Relaxed structures: Ba2Cu2Cd2S5

In Ba2Cu2Cd2S5, a fraction x of the Cu atoms was replaced by Ag. Every composition used one cell of 11 atoms with 2 of these sites, and the atoms and the lattice relaxed.

Ba2Cu2Cd2S5 (C2/m), relaxed in SG4 (VASP):
{"group": "C2/m", "cell": {"a": 14.383, "b": 4.06, "c": 9.016, "beta": 113.62}, "sites": [["Ba", "4i", 0.1687, 0.5, 0.1979], ["Cd", "4i", 0.0518, 0, 0.7537], ["Cu", "4i", 0.1213, 0.5, 0.5506], ["S", "2a", 0, 0, 0], ["S", "4i", 0.1312, 0, 0.445], ["S", "4i", 0.1677, 0.5, 0.8238]]}

Ba2Cu2Cd2S5 (C2/m), relaxed in r2SCAN+D4 (our DFT code):
{"group": "C2/m", "cell": {"a": 14.622, "b": 4.09, "c": 9.148, "beta": 113.56}, "sites": [["Ba", "4i", 0.1701, 0.5, 0.1964], ["Cd", "4i", 0.0507, 0, 0.7568], ["Cu", "4i", 0.1232, 0.5, 0.5476], ["S", "2a", 0, 0, 0], ["S", "4i", 0.1288, 0, 0.4422], ["S", "4i", 0.1641, 0.5, 0.8174]]}

Ba2Cu2Cd2S5 (C2/m), relaxed in HISS (our DFT code):
{"group": "C2/m", "cell": {"a": 14.643, "b": 4.111, "c": 9.266, "beta": 113.61}, "sites": [["Ba", "4i", 0.1707, 0.5, 0.1927], ["Cd", "4i", 0.0498, 0, 0.7599], ["Cu", "4i", 0.1303, 0.5, 0.5439], ["S", "2a", 0, 0, 0], ["S", "4i", 0.1289, 0, 0.434], ["S", "4i", 0.1604, 0.5, 0.8093]]}

Ba2CuAgCd2S5 (Cm), relaxed in PBEsol (our DFT code):
{"group": "Cm", "cell": {"a": 14.299, "b": 4.127, "c": 9.31, "beta": 114.95}, "sites": [["Ag", "2a", 0.0984, 0.5, 0.5424], ["Ba", "2a", 0.1697, 0.5, 0.1957], ["Ba", "2a", 0.328, 0, 0.7892], ["Cd", "2a", 0.0574, 0, 0.7704], ["Cd", "2a", 0.4489, 0.5, 0.2338], ["Cu", "2a", 0.3786, 0, 0.4552], ["S", "2a", 0.1363, 0, 0.4294], ["S", "2a", 0.1734, 0.5, 0.8406], ["S", "2a", 0.3377, 0, 0.1906], ["S", "2a", 0.3753, 0.5, 0.5579], ["S", "2a", 0.4962, 0.5, 0.9947]]}

Ba2CuAgCd2S5 (Cm), relaxed in r2SCAN (our DFT code):
{"group": "Cm", "cell": {"a": 14.548, "b": 4.178, "c": 9.503, "beta": 115.02}, "sites": [["Ag", "2a", 0.404, 0, 0.4609], ["Ba", "2a", 0.1733, 0.5, 0.2126], ["Ba", "2a", 0.329, 0, 0.804], ["Cd", "2a", 0.0509, 0, 0.7693], ["Cd", "2a", 0.4431, 0.5, 0.2256], ["Cu", "2a", 0.1193, 0.5, 0.5414], ["S", "2a", 0.0045, 0, 0.0056], ["S", "2a", 0.1217, 0, 0.4402], ["S", "2a", 0.159, 0.5, 0.8027], ["S", "2a", 0.3294, 0, 0.1638], ["S", "2a", 0.3658, 0.5, 0.5739]]}

Ba2CuAgCd2S5 (Cm), relaxed in SG4 (VASP):
{"group": "Cm", "cell": {"a": 14.238, "b": 4.135, "c": 9.239, "beta": 114.66}, "sites": [["Ag", "2a", 0.4019, 0, 0.4589], ["Ba", "2a", 0.1712, 0.5, 0.2084], ["Ba", "2a", 0.3312, 0, 0.8055], ["Cd", "2a", 0.0503, 0, 0.7581], ["Cd", "2a", 0.4427, 0.5, 0.23], ["Cu", "2a", 0.1221, 0.5, 0.5483], ["S", "2a", 0.0041, 0, 0.0037], ["S", "2a", 0.1252, 0, 0.4445], ["S", "2a", 0.164, 0.5, 0.8154], ["S", "2a", 0.3263, 0, 0.159], ["S", "2a", 0.3608, 0.5, 0.5682]]}

Ba2CuAgCd2S5 (Cm), relaxed in r2SCAN+D4 (our DFT code):
{"group": "Cm", "cell": {"a": 14.465, "b": 4.167, "c": 9.427, "beta": 114.96}, "sites": [["Ag", "2a", 0.0952, 0.5, 0.5391], ["Ba", "2a", 0.1708, 0.5, 0.1955], ["Ba", "2a", 0.327, 0, 0.7889], ["Cd", "2a", 0.0571, 0, 0.7734], ["Cd", "2a", 0.4495, 0.5, 0.2328], ["Cu", "2a", 0.3799, 0, 0.4571], ["S", "2a", 0.1356, 0, 0.4278], ["S", "2a", 0.1714, 0.5, 0.838], ["S", "2a", 0.3401, 0, 0.1939], ["S", "2a", 0.3776, 0.5, 0.5587], ["S", "2a", 0.4957, 0.5, 0.9948]]}

Ba2CuAgCd2S5 (Cm), relaxed in HISS (our DFT code):
{"group": "Cm", "cell": {"a": 14.514, "b": 4.172, "c": 9.582, "beta": 114.84}, "sites": [["Ag", "2a", 0.3912, 0, 0.4599], ["Ba", "2a", 0.1725, 0.5, 0.2092], ["Ba", "2a", 0.329, 0, 0.8074], ["Cd", "2a", 0.0519, 0, 0.7721], ["Cd", "2a", 0.4448, 0.5, 0.2234], ["Cu", "2a", 0.1257, 0.5, 0.5395], ["S", "2a", 0.0049, 0, 0.005], ["S", "2a", 0.122, 0, 0.4324], ["S", "2a", 0.1575, 0.5, 0.7975], ["S", "2a", 0.3331, 0, 0.1708], ["S", "2a", 0.3675, 0.5, 0.5828]]}

Ba2Ag2Cd2S5 (C2/m), relaxed in PBEsol (our DFT code):
{"group": "C2/m", "cell": {"a": 14.165, "b": 4.22, "c": 9.452, "beta": 114.39}, "sites": [["Ag", "4i", 0.115, 0.5, 0.5464], ["Ba", "4i", 0.1685, 0.5, 0.1966], ["Cd", "4i", 0.0564, 0, 0.7724], ["S", "2a", 0, 0, 0], ["S", "4i", 0.1293, 0, 0.4238], ["S", "4i", 0.1688, 0.5, 0.8335]]}

Ba2Ag2Cd2S5 (C2/m), relaxed in r2SCAN (our DFT code):
{"group": "C2/m", "cell": {"a": 14.392, "b": 4.271, "c": 9.658, "beta": 113.99}, "sites": [["Ag", "4i", 0.1142, 0.5, 0.5434], ["Ba", "4i", 0.169, 0.5, 0.1945], ["Cd", "4i", 0.0551, 0, 0.7744], ["S", "2a", 0, 0, 0], ["S", "4i", 0.1271, 0, 0.4191], ["S", "4i", 0.1653, 0.5, 0.8274]]}

Ba2Ag2Cd2S5 (C2/m), relaxed in SG4 (VASP):
{"group": "C2/m", "cell": {"a": 14.124, "b": 4.227, "c": 9.397, "beta": 114.49}, "sites": [["Ag", "4i", 0.1151, 0.5, 0.5472], ["Ba", "4i", 0.1682, 0.5, 0.1967], ["Cd", "4i", 0.0562, 0, 0.7697], ["S", "2a", 0, 0, 0], ["S", "4i", 0.1313, 0, 0.4265], ["S", "4i", 0.1697, 0.5, 0.836]]}

Ba2Ag2Cd2S5 (C2/m), relaxed in r2SCAN+D4 (our DFT code):
{"group": "C2/m", "cell": {"a": 14.313, "b": 4.263, "c": 9.589, "beta": 114.28}, "sites": [["Ag", "4i", 0.1135, 0.5, 0.5439], ["Ba", "4i", 0.1694, 0.5, 0.1955], ["Cd", "4i", 0.0554, 0, 0.7741], ["S", "2a", 0, 0, 0], ["S", "4i", 0.1283, 0, 0.4214], ["S", "4i", 0.1662, 0.5, 0.83]]}

Ba2Ag2Cd2S5 (C2/m), relaxed in HISS (our DFT code):
{"group": "C2/m", "cell": {"a": 14.333, "b": 4.211, "c": 9.771, "beta": 110.51}, "sites": [["Ag", "4i", 0.1374, 0.5, 0.5439], ["Ba", "4i", 0.1633, 0.5, 0.1741], ["Cd", "4i", 0.0526, 0, 0.77], ["S", "2a", 0, 0, 0], ["S", "4i", 0.1241, 0, 0.3992], ["S", "4i", 0.1619, 0.5, 0.814]]}
